ZrSnSeTe3 (P3m1)

This crystal was built from ZrMoSeTe3 (P3m1; itself made from Mo2S3Se by substitution) by replacing Mo by Sn.

r2SCAN+rVV10: meta-GGA DFT (our DFT code), gave the structure
HSE06: hybrid DFT (our DFT code), at the r2SCAN+rVV10 geometry
rVV10: plane-wave DFT (our DFT code), relaxed for itself

Computing times, on virtual CPUs of a shared Intel Xeon server
Method | k-points | One run
r2SCAN+rVV10 (our DFT code) | 12×12×3 | 4.1 min on 1 CPU
rVV10 (our DFT code) | 12×12×3 | 2.4 min on 1 CPU
v2-sregTM (VASP) | 12×12×3 | not given
r2SCAN+SOC (our DFT code) | 12×12×3 | 3.3 min on 2 CPUs
HSE06 (our DFT code) | 10×10×3 | 2.6 min on 8 CPUs
One run is the wall time to compute the 6-atom cell from scratch, at fixed geometry with those k-points, plus any analysis of its bands, orbitals and charges, which differs between methods.

A machine-learned potential finds that this structure, once disturbed, distorts and gains at least 69 meV per atom. HSE06 tends to make a metal's bands too wide and its moments too large, so a GGA is often nearer to measurement. The density of states is a broadened average over interpolated bands, and can be 20% or more from the value at the Fermi level itself.

The crystal is trigonal (P3m1). Its primitive cell in JSON:
{"lattice_angstrom": [[3.8811, 0.0, 0.0], [-1.9406, 3.3612, 0.0], [0.0, 0.0, 13.8358]], "species": ["Se", "Zr", "Sn", "Te", "Te", "Te"], "fractional": [[0.3333, 0.6667, 0.1248], [0.0, 0.0, 0.2356], [0.3333, 0.6667, 0.755], [0.0, 0.0, 0.8972], [0.0, 0.0, 0.6128], [0.3333, 0.6667, 0.3745]]}

At 0 K, r2SCAN+rVV10 finds no imaginary vibration at the zone centre.

Property | Method and value
Formation energy (eV/atom) | r2SCAN+rVV10 gives −0.538, rVV10 gives −0.419
Volume per atom (Å³) | r2SCAN+rVV10 gives 30.08, rVV10 gives 31.18
Bulk modulus (GPa) | rVV10 gives 28
Density of states at E_F (states/eV per atom) | r2SCAN+rVV10 gives 0.49, HSE06 gives 0.36, rVV10 gives 0.56
Shear modulus (GPa) | rVV10 gives 4

It has no band gap in r2SCAN+rVV10, and the states at the Fermi level are mainly Te p. It has none in HSE06 either.